Relaxed structures: ZrW13B14

A second Zr atom was put on W sites at different distances from the first, in Zr-doped WB. All runs used one cell of 28 atoms, in which the atoms and the lattice relaxed.

ZrW13B14 (C2), relaxed in r2SCAN:
{"group": "C2", "cell": {"a": 11.39, "b": 8.507, "c": 7.086, "beta": 121.08}, "sites": [["B", "2a", 0, 0.0552, 0], ["B", "2b", 0, 0.9378, 0.5], ["B", "4c", 0.0721, 0.442, 0.3615], ["B", "4c", 0.0723, 0.5635, 0.855], ["B", "4c", 0.1427, 0.0616, 0.7147], ["B", "4c", 0.1433, 0.9378, 0.2145], ["B", "4c", 0.215, 0.5623, 0.5717], ["B", "4c", 0.2172, 0.4399, 0.0717], ["W", "2b", 0, 0.6471, 0.5], ["W", "4c", 0.0707, 0.8544, 0.8555], ["W", "4c", 0.0712, 0.143, 0.3594], ["W", "4c", 0.1421, 0.3567, 0.7121], ["W", "4c", 0.1434, 0.6446, 0.2138], ["W", "4c", 0.2122, 0.8557, 0.5687], ["W", "4c", 0.2147, 0.1433, 0.0716], ["Zr", "2a", 0, 0.3503, 0]]}

ZrW13B14 (C2), relaxed in PBEsol:
{"group": "C2", "cell": {"a": 11.354, "b": 8.486, "c": 7.064, "beta": 121.11}, "sites": [["B", "2a", 0, 0.0555, 0], ["B", "2b", 0, 0.9378, 0.5], ["B", "4c", 0.0721, 0.4418, 0.3613], ["B", "4c", 0.0722, 0.5633, 0.8552], ["B", "4c", 0.1427, 0.0617, 0.7146], ["B", "4c", 0.1433, 0.9379, 0.2145], ["B", "4c", 0.215, 0.5624, 0.5717], ["B", "4c", 0.217, 0.4398, 0.0717], ["W", "2b", 0, 0.647, 0.5], ["W", "4c", 0.0707, 0.8543, 0.8557], ["W", "4c", 0.0712, 0.1433, 0.3592], ["W", "4c", 0.1421, 0.3564, 0.7122], ["W", "4c", 0.1433, 0.6447, 0.2138], ["W", "4c", 0.2124, 0.8556, 0.5689], ["W", "4c", 0.2147, 0.1436, 0.0716], ["Zr", "2a", 0, 0.3504, 0]]}

ZrW6B7 (P-1), close pair, relaxed in r2SCAN:
{"group": "P-1", "cell": {"a": 7.125, "b": 7.146, "c": 7.155, "alpha": 73.64, "beta": 65.41, "gamma": 65.4}, "sites": [["B", "2i", 0.0368, 0.2047, 0.0789], ["B", "2i", 0.1026, 0.3699, 0.4871], ["B", "2i", 0.1741, 0.7731, 0.6577], ["B", "2i", 0.2502, 0.9387, 0.0622], ["B", "2i", 0.3193, 0.3488, 0.2214], ["B", "2i", 0.3892, 0.5118, 0.6369], ["B", "2i", 0.464, 0.9136, 0.8055], ["W", "2i", 0.0329, 0.4987, 0.7917], ["W", "2i", 0.1025, 0.0733, 0.7875], ["W", "2i", 0.1752, 0.0722, 0.3562], ["W", "2i", 0.2484, 0.644, 0.3589], ["W", "2i", 0.3196, 0.6412, 0.9331], ["W", "2i", 0.3916, 0.2168, 0.9289], ["Zr", "2i", 0.4638, 0.2094, 0.5064]]}

ZrW6B7 (P-1), close pair, relaxed in PBEsol:
{"group": "P-1", "cell": {"a": 7.101, "b": 7.121, "c": 7.13, "alpha": 73.65, "beta": 65.4, "gamma": 65.39}, "sites": [["B", "2i", 0.0366, 0.205, 0.079], ["B", "2i", 0.103, 0.3696, 0.4876], ["B", "2i", 0.1744, 0.7737, 0.6571], ["B", "2i", 0.2501, 0.9386, 0.0625], ["B", "2i", 0.3196, 0.3489, 0.2217], ["B", "2i", 0.3896, 0.5117, 0.6365], ["B", "2i", 0.4639, 0.9138, 0.8052], ["W", "2i", 0.0332, 0.4984, 0.7913], ["W", "2i", 0.1026, 0.0734, 0.7872], ["W", "2i", 0.1754, 0.072, 0.3567], ["W", "2i", 0.2487, 0.6442, 0.3585], ["W", "2i", 0.3198, 0.6412, 0.933], ["W", "2i", 0.3916, 0.2169, 0.9286], ["Zr", "2i", 0.4639, 0.2092, 0.5062]]}

ZrW6B7 (C2/c), far pair, relaxed in r2SCAN:
{"group": "C2/c", "cell": {"a": 11.452, "b": 8.561, "c": 7.128, "beta": 121.29}, "sites": [["B", "4e", 0, 0.0561, 0.25], ["B", "8f", 0.0741, 0.4385, 0.6113], ["B", "8f", 0.1428, 0.0623, 0.9647], ["B", "8f", 0.2176, 0.4396, 0.3218], ["W", "8f", 0.0703, 0.144, 0.6072], ["W", "8f", 0.1436, 0.3565, 0.9635], ["W", "8f", 0.2131, 0.1425, 0.32], ["Zr", "4e", 0, 0.3495, 0.25]]}

ZrW6B7 (C2/c), far pair, relaxed in PBEsol:
{"group": "C2/c", "cell": {"a": 11.413, "b": 8.534, "c": 7.103, "beta": 121.3}, "sites": [["B", "4e", 0, 0.0562, 0.25], ["B", "8f", 0.0738, 0.4386, 0.611], ["B", "8f", 0.1429, 0.0625, 0.9646], ["B", "8f", 0.2174, 0.4394, 0.322], ["W", "8f", 0.0704, 0.1442, 0.6072], ["W", "8f", 0.1433, 0.3564, 0.9636], ["W", "8f", 0.2131, 0.1428, 0.32], ["Zr", "4e", 0, 0.3496, 0.25]]}
